Relaxed structures: ScZnAlO4

Biaxial strain was applied to ScZnAlO4 in the (0001) plane. Positive strain is tensile. Indices refer to the conventional cell of the ordered crystal (R3m). The atoms and the rest of the lattice relaxed, so that the only stress is the imposed one.

ScZnAlO4 (R3m), -2% biaxial strain in the (0001) plane, relaxed in PBEsol:
{"group": "R3m", "cell": {"a": 3.15, "c": 25.656}, "sites": [["Al", "3a", 0, 0, 0.2141], ["O", "3a", 0, 0, 0.14], ["O", "3a", 0, 0, 0.288], ["O", "3a", 0, 0, 0.7028], ["O", "3a", 0, 0, 0.8818], ["Sc", "3a", 0, 0, 0.9948], ["Zn", "3a", 0, 0, 0.7785]]}

ScZnAlO4 (R3m), -3% biaxial strain in the (0001) plane, relaxed in PBEsol:
{"group": "R3m", "cell": {"a": 3.118, "c": 25.866}, "sites": [["Al", "3a", 0, 0, 0.214], ["O", "3a", 0, 0, 0.1404], ["O", "3a", 0, 0, 0.2879], ["O", "3a", 0, 0, 0.7031], ["O", "3a", 0, 0, 0.8818], ["Sc", "3a", 0, 0, 0.9949], ["Zn", "3a", 0, 0, 0.778]]}

ScZnAlO4 (R3m), -3% biaxial strain in the (0001) plane, other dimensions held, relaxed in PBEsol:
{"group": "R3m", "cell": {"a": 3.118, "c": 25.225}, "sites": [["Al", "3a", 0, 0, 0.214], ["O", "3a", 0, 0, 0.1399], ["O", "3a", 0, 0, 0.288], ["O", "3a", 0, 0, 0.703], ["O", "3a", 0, 0, 0.8818], ["Sc", "3a", 0, 0, 0.9948], ["Zn", "3a", 0, 0, 0.7785]]}
